Computed properties of Cd2ZnO3 (P4mm)

This crystal was derived from Sn2ZnO3 (P4mm; itself made from SnO by substitution) by replacing Sn by Cd.

The geometry is from rev-vdW-DF2 (VASP, 520 eV cutoff) under symmetry constraints.

Computing times, on virtual CPUs of a shared server
Method | k-points | One run
rev-vdW-DF2 (VASP) | 9×9×3 | 2 min on 6 CPUs
One run is the wall time to compute the 12-atom cell from scratch, at fixed geometry with those k-points, plus any analysis of its bands, orbitals and charges, which differs between methods.

The cell's proportions changed by 52% as it relaxed. A machine-learned potential finds that this structure, once disturbed, distorts and gains at least 262 meV per atom. The density of states is a broadened average over interpolated bands, and can be 20% or more from the value at the Fermi level itself.

The crystal is tetragonal (P4mm). Its primitive cell in extended XYZ format, in Å:
12
Lattice="4.061 0 0 0 4.061 0 0 0 9.4035" pbc="T T T"
O 2.031 0 9.142
O 0 2.031 9.142
O 2.031 0 2.969
O 0 2.031 2.969
O 2.031 0 6.025
O 0 2.031 6.025
Zn 2.031 2.031 5.813
Zn 2.031 2.031 8.87
Cd 0 0 1.024
Cd 2.031 2.031 2.333
Cd 0 0 4.215
Cd 0 0 7.295

Formation energy (eV/atom): rev-vdW-DF2 gives −0.956
Volume per atom (Å³): rev-vdW-DF2 gives 12.92
Density of states within 0.4 eV of E_F (states/eV per atom): rev-vdW-DF2 gives 0.09

It has no band gap in rev-vdW-DF2, and the states at the Fermi level are mainly O p.